Relaxed structures: MoNbAg2Al4

Biaxial strain was applied to MoNbAg2Al4 in the (100) plane. Positive strain is tensile. Indices refer to the conventional cell of the ordered crystal (Pmm2). On the tetragonal axes of the simpler crystal in which Al and Ag aren't told apart, (100) is of the type {100}. The atoms and the rest of the lattice relaxed, so that the only stress is the imposed one.

MoNbAg2Al4 (Pmm2), relaxed in PBEsol (VASP):
{"group": "Pmm2", "cell": {"a": 3.847, "b": 3.923, "c": 8.434}, "sites": [["Ag", "1a", 0, 0, 0.4918], ["Ag", "1c", 0.5, 0, 0.2542], ["Al", "1b", 0, 0.5, 0.266], ["Al", "1b", 0, 0.5, 0.7388], ["Al", "1c", 0.5, 0, 0.7368], ["Al", "1d", 0.5, 0.5, 0.0099], ["Mo", "1d", 0.5, 0.5, 0.5086], ["Nb", "1a", 0, 0, 0.9939]]}

MoNbAg2Al4 (Pmm2), -0.8% biaxial strain in the (100) plane, relaxed in PBEsol (VASP):
{"group": "Pmm2", "cell": {"a": 3.886, "b": 3.892, "c": 8.366}, "sites": [["Ag", "1a", 0, 0, 0.492], ["Ag", "1c", 0.5, 0, 0.2541], ["Al", "1b", 0, 0.5, 0.2653], ["Al", "1b", 0, 0.5, 0.739], ["Al", "1c", 0.5, 0, 0.7374], ["Al", "1d", 0.5, 0.5, 0.0091], ["Mo", "1d", 0.5, 0.5, 0.5083], ["Nb", "1a", 0, 0, 0.9948]]}

MoNbAg2Al4 (Pmm2), -1.6% biaxial strain in the (100) plane, relaxed in PBEsol (VASP):
{"group": "Pmm2", "cell": {"a": 3.861, "b": 3.924, "c": 8.299}, "sites": [["Ag", "1a", 0, 0, 0.5078], ["Ag", "1b", 0, 0.5, 0.7462], ["Al", "1b", 0, 0.5, 0.262], ["Al", "1c", 0.5, 0, 0.2608], ["Al", "1c", 0.5, 0, 0.7353], ["Al", "1d", 0.5, 0.5, 0.9916], ["Mo", "1d", 0.5, 0.5, 0.492], ["Nb", "1a", 0, 0, 0.0044]]}

MoNbAg2Al4 (Pmm2), -2.4% biaxial strain in the (100) plane, relaxed in PBEsol (VASP):
{"group": "Pmm2", "cell": {"a": 3.829, "b": 3.961, "c": 8.231}, "sites": [["Ag", "1a", 0, 0, 0.5077], ["Ag", "1b", 0, 0.5, 0.7466], ["Al", "1b", 0, 0.5, 0.2612], ["Al", "1c", 0.5, 0, 0.2605], ["Al", "1c", 0.5, 0, 0.7358], ["Al", "1d", 0.5, 0.5, 0.9924], ["Mo", "1d", 0.5, 0.5, 0.4922], ["Nb", "1a", 0, 0, 0.0036]]}

MoNbAg2Al4 (Pmm2), -2.4% biaxial strain in the (100) plane, other dimensions held, relaxed in PBEsol (VASP):
{"group": "Pmm2", "cell": {"a": 3.829, "b": 3.847, "c": 8.231}, "sites": [["Ag", "1a", 0, 0, 0.5067], ["Ag", "1b", 0, 0.5, 0.7461], ["Al", "1b", 0, 0.5, 0.261], ["Al", "1c", 0.5, 0, 0.2597], ["Al", "1c", 0.5, 0, 0.7367], ["Al", "1d", 0.5, 0.5, 0.9932], ["Mo", "1d", 0.5, 0.5, 0.4919], ["Nb", "1a", 0, 0, 0.0046]]}
